Crystal record: GdErB3C2 (Pmmm)

This crystal was modelled from Gd2B3C2 (Cmmm) by making a 2 + 2 superlattice of Gd and Er (010) planes.

Structure relaxed by PBEsol in a DFT program. Also run on that structure: the hybrid HSE06. Relaxed separately: the machine-learned potential SevenNet-0.

Computing times, on virtual CPUs of a shared AMD EPYC server
Method | k-points | One run
PBEsol | 9×8×2 | 2 min on 6 CPUs
r2SCAN | 9×8×2 | 3 min on 2 CPUs
HSE06 | 9×8×2 | 4.2 min on 16 CPUs
HISS | 9×8×2 | 7.7 min on 16 CPUs
SevenNet-0 | n/a | under 1 s on 1 CPU
One run is the wall time to compute the 14-atom cell from scratch, at fixed geometry with those k-points, plus any analysis of its bands, orbitals and charges, which differs between methods.

The formation energy's elemental references include diamond-cubic C. PBEsol: Without U the 4f levels lie too near the Fermi level. HSE06: An open 4f shell can settle in one of several states, which need not be the lowest. HSE06 tends to make a metal's bands too wide and its moments too large, so a GGA is often nearer to measurement. The spins were started parallel, and another order may lie lower.

{"space_group": "Pmmm (No. 47)", "abc_angstrom": [3.355, 3.626, 13.627], "angles": [90, 90, 90], "sites": [["B", "1f", 0.5, 0.5, 0], ["B", "1g", 0, 0.5, 0.5], ["B", "2t", 0.5, 0.5, 0.2184], ["B", "2r", 0, 0.5, 0.2827], ["C", "2t", 0.5, 0.5, 0.1057], ["C", "2r", 0, 0.5, 0.3945], ["Er", "2s", 0.5, 0, 0.3657], ["Gd", "2q", 0, 0, 0.1347]]}

Property | Method and value
Formation energy (eV/atom) | PBEsol gives −0.509, SevenNet-0 gives −0.566
Spin moment per atom (μB) | PBEsol gives 1.38, HSE06 gives 1.46
Volume per atom (Å³) | PBEsol gives 11.84, SevenNet-0 gives 12.10
Bulk modulus (GPa) | SevenNet-0 gives 115

It has no band gap in PBEsol, and the states at the Fermi level are mainly Er f. It has none in HSE06 or HISS either.

At 0 K, SevenNet-0 finds no imaginary vibration in a supercell of 56 atoms.